Relaxed structures: TaNb2Ru9

A uniaxial stress strained TaNb2Ru9 along [110]. Positive strain is tensile. The atoms and the rest of the lattice relaxed, so that the only stress is the imposed one.

TaNb2Ru9 (P4/mmm), -0.8% uniaxial strain along [110], relaxed in PBE (VASP):
{"group": "Cmmm", "cell": {"a": 5.46, "b": 5.505, "c": 11.744}, "sites": [["Nb", "4k", 0, 0, 0.3331], ["Ru", "2b", 0, 0.5, 0], ["Ru", "4f", 0.25, 0.25, 0.5], ["Ru", "4l", 0, 0.5, 0.3338], ["Ru", "8m", 0.25, 0.25, 0.1668], ["Ta", "2a", 0, 0, 0]]}

TaNb2Ru9 (P4/mmm), -1.6% uniaxial strain along [110], relaxed in PBE (VASP):
{"group": "Cmmm", "cell": {"a": 5.416, "b": 5.507, "c": 11.794}, "sites": [["Nb", "4k", 0, 0, 0.3331], ["Ru", "2b", 0, 0.5, 0], ["Ru", "4f", 0.25, 0.25, 0.5], ["Ru", "4l", 0, 0.5, 0.3338], ["Ru", "8m", 0.25, 0.25, 0.1668], ["Ta", "2a", 0, 0, 0]]}

TaNb2Ru9 (P4/mmm), -2.4% uniaxial strain along [110], relaxed in PBE (VASP):
{"group": "Cmmm", "cell": {"a": 5.372, "b": 5.51, "c": 11.842}, "sites": [["Nb", "4k", 0, 0, 0.3331], ["Ru", "2b", 0, 0.5, 0], ["Ru", "4f", 0.25, 0.25, 0.5], ["Ru", "4l", 0, 0.5, 0.3338], ["Ru", "8m", 0.25, 0.25, 0.1668], ["Ta", "2a", 0, 0, 0]]}

TaNb2Ru9 (P4/mmm), -2.4% uniaxial strain along [110], other dimensions held, relaxed in PBE (VASP):
{"group": "Cmmm", "cell": {"a": 5.372, "b": 5.504, "c": 11.693}, "sites": [["Nb", "4k", 0, 0, 0.3331], ["Ru", "2b", 0, 0.5, 0], ["Ru", "4f", 0.25, 0.25, 0.5], ["Ru", "4l", 0, 0.5, 0.3338], ["Ru", "8m", 0.25, 0.25, 0.1669], ["Ta", "2a", 0, 0, 0]]}
